PtMgF4 (I-4)

This crystal was derived from PdZnF4 (I-4) by replacing Zn by Mg, then replacing Pd by Pt.

How was it computed?
Structure relaxed by r2SCAN in the program VASP. Also run on that structure: the hybrid HSE06 (VASP). Relaxed separately: PBEsol (Quantum ESPRESSO) and the machine-learned potential PET-MAD-S 1.6.

Computing times, on virtual CPUs of a shared Intel Xeon server
Method | k-points | One run
r2SCAN (VASP) | 13×13×13 | not given
r2SCAN (GPAW) | 13×13×13 | 6.9 min on 8 CPUs
PBEsol (Quantum ESPRESSO) | 13×13×13 | not given
LAK (VASP) | 13×13×13 | not given
TASK (VASP) | 13×13×13 | not given
DD-RSH-CAM (VASP) | 7×7×7 | not given
HSE06 (VASP) | 5×5×5 | not given
PET-MAD-S 1.6 | n/a | under 1 s on 1 CPU
One run is the wall time to compute the 6-atom cell from scratch, at fixed geometry with those k-points, plus any analysis of its bands, orbitals and charges, which differs between methods. One run of DD-RSH-CAM (VASP) leaves out the run for its permittivity. Semilocal runs correct the energies, forces and stresses of HSE06 (VASP) for a coarse k-mesh, and a single run's time leaves them out.

Spin-orbit coupling is left out of the properties listed below, though the crystal holds Pt. The HSE06 k-mesh is coarse, which can put its gap about 0.05 eV off.

Where are the atoms?
The crystal is tetragonal, I-4 (No. 82), with a = 6.973 Å, c = 3.340 Å. Its sites are F 8g (0.428, 0.277, 0.223); Mg 2a (0, 0, 0); Pt 2d (1/2, 0, 1/4). Mg has 4 F at 1.88 Å; Pt has 4 F at 2.00 Å.

What does the calculation predict?
Method | Band gap (eV) | Formation energy (eV/atom) | Volume per atom (Å³) | Harmonic-mean electron mass (m_e)
r2SCAN | 1.04 | −2.355 | 13.53 | 2.477
HSE06 | 2.55 | n/a | n/a | 2.122
PBEsol | 0.82 | −2.075 | 13.79 | 2.119
PET-MAD-S 1.6 | n/a | n/a | 13.40 | n/a

In r2SCAN the gap is indirect; the valence edge is mainly Pt d; the conduction edge is mainly Pt d. The hybrid DD-RSH-CAM in the program VASP disagrees on the band gap, giving 5.38 eV.

What is known of its stability?
At 0 K, PET-MAD-S 1.6 finds it unstable against strain.